Relaxed structures: Mn5Fe3

In Mn5Fe3, every Fe atom was replaced by Co or Cu. Each began in the structure of Mn5Fe3, and the atoms and the lattice relaxed within its symmetry.

Mn5Co3 (I4/mmm), spin-polarized, relaxed in PBEsol (VASP):
{"group": "I4/mmm", "cell": {"a": 4.868, "c": 6.935}, "sites": [["Co", "2a", 0, 0, 0], ["Co", "4c", 0, 0.5, 0], ["Mn", "2b", 0, 0, 0.5], ["Mn", "8f", 0.25, 0.25, 0.25]]}
